Relaxed structures: WSiC2

In WSiC2, one C atom in 16 (next to 4 Si) was replaced by B, N or P. All runs used one cell of 32 atoms, in which the atoms and the lattice relaxed.

B substituting for C (next to 4 Si) in WSiC2 (P3m1), 1 in 16, relaxed in r2SCAN (VASP):
{"group": "P3m1", "cell": {"a": 6.288, "c": 10.932}, "sites": [["B", "1a", 0, 0, 0.5112], ["C", "1a", 0, 0, 0.9623], ["C", "1b", "1/3", "2/3", 0.2663], ["C", "1c", "2/3", "1/3", 0.7197], ["C", "3d", 0.0014, 0.5007, 0.4967], ["C", "3d", 0.1807, 0.3615, 0.7303], ["C", "3d", 0.3336, 0.1668, 0.2676], ["C", "3d", 0.5052, 0.0103, 0.0035], ["Si", "1a", 0, 0, 0.3226], ["Si", "1c", "2/3", "1/3", 0.5482], ["Si", "3d", 0.172, 0.344, 0.5539], ["Si", "3d", 0.5001, 0.0002, 0.3225], ["W", "1a", 0, 0, 0.7823], ["W", "1b", "1/3", "2/3", 0.0749], ["W", "3d", 0.3047, 0.1524, 0.075], ["W", "3d", 0.5073, 0.0146, 0.8187]]}

B substituting for C (next to 4 Si) in WSiC2 (P3m1), 1 in 16, relaxed in PBEsol (VASP):
{"group": "P3m1", "cell": {"a": 6.267, "c": 10.912}, "sites": [["B", "1a", 0, 0, 0.5119], ["C", "1a", 0, 0, 0.9624], ["C", "1b", "1/3", "2/3", 0.2656], ["C", "1c", "2/3", "1/3", 0.7196], ["C", "3d", 0.0013, 0.5007, 0.4964], ["C", "3d", 0.1815, 0.363, 0.7308], ["C", "3d", 0.3334, 0.1667, 0.2667], ["C", "3d", 0.5051, 0.0102, 0.0036], ["Si", "1a", 0, 0, 0.3228], ["Si", "1c", "2/3", "1/3", 0.5477], ["Si", "3d", 0.1724, 0.3448, 0.5543], ["Si", "3d", 0.5001, 0.0003, 0.322], ["W", "1a", 0, 0, 0.7818], ["W", "1b", "1/3", "2/3", 0.0756], ["W", "3d", 0.3054, 0.1527, 0.0751], ["W", "3d", 0.5076, 0.0153, 0.8193]]}

N substituting for C (next to 4 Si) in WSiC2 (P3m1), 1 in 16, relaxed in r2SCAN (VASP):
{"group": "P3m1", "cell": {"a": 6.174, "c": 11.138}, "sites": [["C", "1a", 0, 0, 0.9828], ["C", "1b", "1/3", "2/3", 0.2689], ["C", "1c", "2/3", "1/3", 0.7258], ["C", "3d", 0.167, 0.3339, 0.7183], ["C", "3d", 0.3345, 0.1672, 0.2729], ["C", "3d", 0.5009, 0.0019, 0.4961], ["C", "3d", 0.5053, 0.0106, 0.9968], ["N", "1a", 0, 0, 0.4966], ["Si", "1a", 0, 0, 0.3151], ["Si", "1c", "2/3", "1/3", 0.5557], ["Si", "3d", 0.0006, 0.5003, 0.3235], ["Si", "3d", 0.1683, 0.3366, 0.552], ["W", "1a", 0, 0, 0.8059], ["W", "1b", "1/3", "2/3", 0.0744], ["W", "3d", 0.007, 0.5035, 0.8151], ["W", "3d", 0.321, 0.1605, 0.0809]]}

N substituting for C (next to 4 Si) in WSiC2 (P3m1), 1 in 16, relaxed in PBEsol (VASP):
{"group": "P3m1", "cell": {"a": 6.142, "c": 11.152}, "sites": [["C", "1a", 0, 0, 0.988], ["C", "1b", "1/3", "2/3", 0.2685], ["C", "1c", "2/3", "1/3", 0.7244], ["C", "3d", 0.1658, 0.3316, 0.7187], ["C", "3d", 0.334, 0.167, 0.2719], ["C", "3d", 0.5009, 0.0017, 0.4956], ["C", "3d", 0.5034, 0.0068, 0.9944], ["N", "1a", 0, 0, 0.4958], ["Si", "1a", 0, 0, 0.3175], ["Si", "1c", "2/3", "1/3", 0.5545], ["Si", "3d", 0.0005, 0.5003, 0.3232], ["Si", "3d", 0.1682, 0.3364, 0.5522], ["W", "1a", 0, 0, 0.8102], ["W", "1b", "1/3", "2/3", 0.0781], ["W", "3d", 0.0054, 0.5027, 0.814], ["W", "3d", 0.3271, 0.1635, 0.0817]]}

P substituting for C (next to 4 Si) in WSiC2 (P3m1), 1 in 16, relaxed in r2SCAN (VASP):
{"group": "P3m1", "cell": {"a": 6.287, "c": 11.154}, "sites": [["C", "1a", 0, 0, 0.9707], ["C", "1b", "1/3", "2/3", 0.2719], ["C", "1c", "2/3", "1/3", 0.717], ["C", "3d", 0.0007, 0.5003, 0.4979], ["C", "3d", 0.005, 0.5025, 0.0005], ["C", "3d", 0.177, 0.354, 0.7316], ["C", "3d", 0.3428, 0.1714, 0.2661], ["P", "1a", 0, 0, 0.491], ["Si", "1a", 0, 0, 0.2787], ["Si", "1c", "2/3", "1/3", 0.5515], ["Si", "3d", 0.0018, 0.5009, 0.3237], ["Si", "3d", 0.1827, 0.3653, 0.5638], ["W", "1a", 0, 0, 0.7957], ["W", "1b", "1/3", "2/3", 0.0811], ["W", "3d", 0.3155, 0.1578, 0.0736], ["W", "3d", 0.5111, 0.0222, 0.8209]]}

P substituting for C (next to 4 Si) in WSiC2 (P3m1), 1 in 16, relaxed in PBEsol (VASP):
{"group": "P3m1", "cell": {"a": 6.257, "c": 11.164}, "sites": [["C", "1a", 0, 0, 0.9733], ["C", "1b", "1/3", "2/3", 0.2715], ["C", "1c", "2/3", "1/3", 0.7182], ["C", "3d", 0.0057, 0.5029, 0.9993], ["C", "3d", 0.1772, 0.3543, 0.7317], ["C", "3d", 0.3438, 0.1719, 0.2652], ["C", "3d", 0.5, 0, 0.4976], ["P", "1a", 0, 0, 0.4889], ["Si", "1a", 0, 0, 0.277], ["Si", "1c", "2/3", "1/3", 0.5518], ["Si", "3d", 0.0019, 0.501, 0.3241], ["Si", "3d", 0.1828, 0.3657, 0.5639], ["W", "1a", 0, 0, 0.7984], ["W", "1b", "1/3", "2/3", 0.0824], ["W", "3d", 0.3185, 0.1593, 0.0747], ["W", "3d", 0.5098, 0.0196, 0.8204]]}
